Relaxed structures: Ce2HfN2S2

In Ce2HfN2S2, every Ce atom was replaced by Gd, Lu or Bi. Each began in the structure of Ce2HfN2S2, and the atoms and the lattice relaxed within its symmetry.

Bi2HfN2S2 (I4/mmm), unstable to distortion according to a learned potential, relaxed in PBEsol (VASP):
{"group": "I4/mmm", "cell": {"a": 4.178, "c": 14.64}, "sites": [["Bi", "4e", 0, 0, 0.3835], ["Hf", "2a", 0, 0, 0], ["N", "4c", 0, 0.5, 0], ["S", "4e", 0, 0, 0.1769]]}

Lu2HfN2S2 (I4/mmm), held on the lattice of Ce2HfN2S2, relaxed in PBEsol (VASP):
{"group": "I4/mmm", "cell": {"a": 4.172, "c": 14.099}, "sites": [["Hf", "2a", 0, 0, 0], ["Lu", "4e", 0, 0, 0.3856], ["N", "4c", 0, 0.5, 0], ["S", "4e", 0, 0, 0.1829]]}
